Relaxed structures: Bi2Ti4O11

In Bi2Ti4O11, one Ti atom in 8 (site 2 of 2) was replaced by V, Zr or In. All runs used one cell of 34 atoms, in which the atoms and the lattice relaxed.

Bi2Ti4O11 (C2/m), relaxed in PBEsol:
{"group": "C2/m", "cell": {"a": 14.675, "b": 3.766, "c": 10.137, "beta": 132.81}, "sites": [["Bi", "4i", 0.1092, 0.5, 0.8595], ["O", "2a", 0, 0, 0], ["O", "4i", 0.0635, 0, 0.6685], ["O", "4i", 0.1246, 0, 0.3542], ["O", "4i", 0.1453, 0.5, 0.5705], ["O", "4i", 0.2004, 0.5, 0.2392], ["O", "4i", 0.2086, 0, 0.0499], ["Ti", "4i", 0.1191, 0, 0.5333], ["Ti", "4i", 0.1622, 0, 0.2183]]}

V substituting for Ti (site 2 of 2) in Bi2Ti4O11 (C2/m), 1 in 8, spin-polarized, relaxed in PBEsol:
34
Lattice="-0.0012 -7.5516 -0.0017 7.3102 -1.8867 -0.0113 0.4483 1.8897 7.375" pbc="T T T"
O 0.035 -7.538 0.027
O 2.72 -7.538 0.382
O 2.74 -3.79 0.366
Bi 4.782 -7.542 1.04
Bi 4.79 -3.806 1.024
Ti 0.88 -3.788 1.595
O 1.284 -5.67 1.705
O 1.312 -1.882 1.675
V 0.866 0.005 1.712
O 4.109 -5.635 2.416
O 4.146 -1.907 2.432
O 6.696 -5.645 2.577
O 6.794 -1.899 2.627
O 2.288 0.006 3.093
O 2.231 -3.775 3.157
Ti 2.346 -5.659 3.438
Ti 2.334 -1.886 3.387
Ti 5.387 -5.672 3.929
Ti 5.28 -1.876 4.019
O 5.529 -7.559 4.153
O 5.512 -3.763 4.172
O 1.041 -5.709 4.746
O 1.023 -1.837 4.685
O 3.642 -5.678 4.922
O 3.619 -1.87 4.93
O 6.484 -5.66 5.591
Ti 6.872 -3.771 5.728
O 6.428 -1.886 5.654
Ti 6.892 -7.55 5.819
Bi 2.962 -3.802 6.412
Bi 2.965 0.036 6.421
O 5.047 -3.799 6.996
O 5.047 0.031 7.004
O 0.477 -1.903 7.33

In substituting for Ti (site 2 of 2) in Bi2Ti4O11 (C2/m), 1 in 8, relaxed in PBEsol:
34
Lattice="-0.0247 -7.5523 0.0127 7.3965 -1.8633 0.1624 0.6305 1.8769 7.552" pbc="T T T"
O 7.241 -5.63 0.238
O 2.585 -3.566 0.343
O 2.884 -7.684 0.384
Bi 4.89 -7.62 1.266
Bi 4.438 -3.75 1.407
Ti 0.884 -3.779 1.592
In 1.04 -0.017 1.571
O 1.562 -5.556 1.771
O 1.177 -2.002 2.134
O 4.128 -1.682 2.62
O 4.28 -5.875 2.651
O 6.607 -1.577 2.695
O 6.88 -5.895 2.936
O 2.653 -3.764 3.092
O 2.333 -0.012 3.5
Ti 2.443 -5.637 3.579
Ti 2.399 -1.926 3.664
Ti 5.59 -1.87 4.127
Ti 5.571 -5.65 4.164
O 5.746 -3.771 4.324
O 1.005 -5.476 4.636
O 5.355 -7.543 4.716
O 1.177 -2.114 5.034
O 3.719 -5.434 5.089
O 3.796 -2.088 5.107
O 6.797 -1.895 5.686
O 6.526 -5.633 5.928
Ti 7.079 -7.546 6.081
Ti 7.019 -3.763 6.147
Bi 3.586 0.011 6.314
Bi 3.195 -3.772 6.586
O 0.755 -5.649 7.283
O 5.226 -3.61 7.307
O 5.46 -0.16 7.392
